Relaxed structures: MoCo2NiSi5

A uniaxial stress strained MoCo2NiSi5 along [001]. Positive strain is tensile. Indices refer to the conventional cell of the ordered crystal (Cm). The atoms and the rest of the lattice relaxed, so that the only stress is the imposed one.

MoCo2NiSi5 (Cm), relaxed in PBEsol (VASP):
{"group": "Cm", "cell": {"a": 12.73, "b": 3.793, "c": 5.407, "beta": 115.12}, "sites": [["Co", "2a", 0.0005, 0, 0.0014], ["Co", "2a", 0.1674, 0.5, 0.6673], ["Mo", "2a", 0.0015, 0.5, 0.7568], ["Ni", "2a", 0.3314, 0, 0.3282], ["Si", "2a", 0.0014, 0.5, 0.2557], ["Si", "2a", 0.1664, 0, 0.4176], ["Si", "2a", 0.1683, 0, 0.9166], ["Si", "2a", 0.3304, 0.5, 0.5826], ["Si", "2a", 0.3328, 0.5, 0.074]]}

MoCo2NiSi5 (Cm), -0.5% uniaxial strain along [001], relaxed in r2SCAN (VASP):
{"group": "Cm", "cell": {"a": 12.737, "b": 3.808, "c": 5.388, "beta": 115.0}, "sites": [["Co", "2a", 0.0004, 0, 0.9998], ["Co", "2a", 0.1674, 0.5, 0.6672], ["Mo", "2a", 0.0016, 0.5, 0.2462], ["Ni", "2a", 0.3315, 0, 0.3346], ["Si", "2a", 0.0014, 0.5, 0.7477], ["Si", "2a", 0.1664, 0, 0.9145], ["Si", "2a", 0.1691, 0, 0.4214], ["Si", "2a", 0.3293, 0.5, 0.0777], ["Si", "2a", 0.3329, 0.5, 0.5909]]}

MoCo2NiSi5 (Cm), -0.5% uniaxial strain along [001], relaxed in PBEsol (VASP):
{"group": "Cm", "cell": {"a": 12.736, "b": 3.8, "c": 5.38, "beta": 114.98}, "sites": [["Co", "2a", 0.0005, 0, 0.9995], ["Co", "2a", 0.1675, 0.5, 0.6676], ["Mo", "2a", 0.0015, 0.5, 0.2461], ["Ni", "2a", 0.3314, 0, 0.3347], ["Si", "2a", 0.0014, 0.5, 0.747], ["Si", "2a", 0.1665, 0, 0.9153], ["Si", "2a", 0.1681, 0, 0.4199], ["Si", "2a", 0.3304, 0.5, 0.0784], ["Si", "2a", 0.3327, 0.5, 0.5913]]}

MoCo2NiSi5 (Cm), +0.5% uniaxial strain along [001], relaxed in r2SCAN (VASP):
{"group": "Cm", "cell": {"a": 12.731, "b": 3.796, "c": 5.442, "beta": 115.28}, "sites": [["Co", "2a", 0.0005, 0, 0.9999], ["Co", "2a", 0.1673, 0.5, 0.6669], ["Mo", "2a", 0.0016, 0.5, 0.2465], ["Ni", "2a", 0.3315, 0, 0.3344], ["Si", "2a", 0.0014, 0.5, 0.7479], ["Si", "2a", 0.1663, 0, 0.9143], ["Si", "2a", 0.1693, 0, 0.4215], ["Si", "2a", 0.3292, 0.5, 0.0772], ["Si", "2a", 0.3329, 0.5, 0.5913]]}

MoCo2NiSi5 (Cm), +0.5% uniaxial strain along [001], relaxed in PBEsol (VASP):
{"group": "Cm", "cell": {"a": 12.731, "b": 3.787, "c": 5.434, "beta": 115.26}, "sites": [["Co", "2a", 0.0005, 0, 0.9996], ["Co", "2a", 0.1674, 0.5, 0.6674], ["Mo", "2a", 0.0015, 0.5, 0.2465], ["Ni", "2a", 0.3314, 0, 0.3346], ["Si", "2a", 0.0014, 0.5, 0.7471], ["Si", "2a", 0.1664, 0, 0.9152], ["Si", "2a", 0.1683, 0, 0.4199], ["Si", "2a", 0.3303, 0.5, 0.0778], ["Si", "2a", 0.3328, 0.5, 0.5919]]}

MoCo2NiSi5 (Cm), +1% uniaxial strain along [001], relaxed in r2SCAN (VASP):
{"group": "Cm", "cell": {"a": 12.729, "b": 3.79, "c": 5.469, "beta": 115.42}, "sites": [["Co", "2a", 0.0005, 0, 0.9999], ["Co", "2a", 0.1673, 0.5, 0.6668], ["Mo", "2a", 0.0016, 0.5, 0.2467], ["Ni", "2a", 0.3315, 0, 0.3344], ["Si", "2a", 0.0013, 0.5, 0.748], ["Si", "2a", 0.1663, 0, 0.9143], ["Si", "2a", 0.1694, 0, 0.4215], ["Si", "2a", 0.3291, 0.5, 0.0769], ["Si", "2a", 0.333, 0.5, 0.5916]]}

MoCo2NiSi5 (Cm), +1% uniaxial strain along [001], relaxed in PBEsol (VASP):
{"group": "Cm", "cell": {"a": 12.73, "b": 3.78, "c": 5.461, "beta": 115.4}, "sites": [["Co", "2a", 0.0006, 0, 0.9996], ["Co", "2a", 0.1673, 0.5, 0.6673], ["Mo", "2a", 0.0015, 0.5, 0.2466], ["Ni", "2a", 0.3314, 0, 0.3346], ["Si", "2a", 0.0014, 0.5, 0.7471], ["Si", "2a", 0.1664, 0, 0.9152], ["Si", "2a", 0.1684, 0, 0.4199], ["Si", "2a", 0.3303, 0.5, 0.0775], ["Si", "2a", 0.3329, 0.5, 0.5922]]}

MoCo2NiSi5 (Cm), +1% uniaxial strain along [001], other dimensions held, relaxed in r2SCAN (VASP):
{"group": "Cm", "cell": {"a": 12.759, "b": 3.802, "c": 5.469, "beta": 115.37}, "sites": [["Co", "2a", 0.0005, 0, 0.0002], ["Co", "2a", 0.1672, 0.5, 0.6667], ["Mo", "2a", 0.0016, 0.5, 0.2465], ["Ni", "2a", 0.3315, 0, 0.3344], ["Si", "2a", 0.0014, 0.5, 0.7481], ["Si", "2a", 0.1663, 0, 0.9143], ["Si", "2a", 0.1693, 0, 0.4213], ["Si", "2a", 0.3293, 0.5, 0.0771], ["Si", "2a", 0.3329, 0.5, 0.5915]]}

MoCo2NiSi5 (Cm), +1% uniaxial strain along [001], other dimensions held, relaxed in PBEsol (VASP):
{"group": "Cm", "cell": {"a": 12.751, "b": 3.793, "c": 5.461, "beta": 115.33}, "sites": [["Co", "2a", 0.0006, 0, 0.0013], ["Co", "2a", 0.1673, 0.5, 0.6674], ["Mo", "2a", 0.0015, 0.5, 0.7566], ["Ni", "2a", 0.3314, 0, 0.3283], ["Si", "2a", 0.0014, 0.5, 0.2555], ["Si", "2a", 0.1664, 0, 0.4177], ["Si", "2a", 0.1683, 0, 0.9167], ["Si", "2a", 0.3304, 0.5, 0.583], ["Si", "2a", 0.3328, 0.5, 0.0736]]}
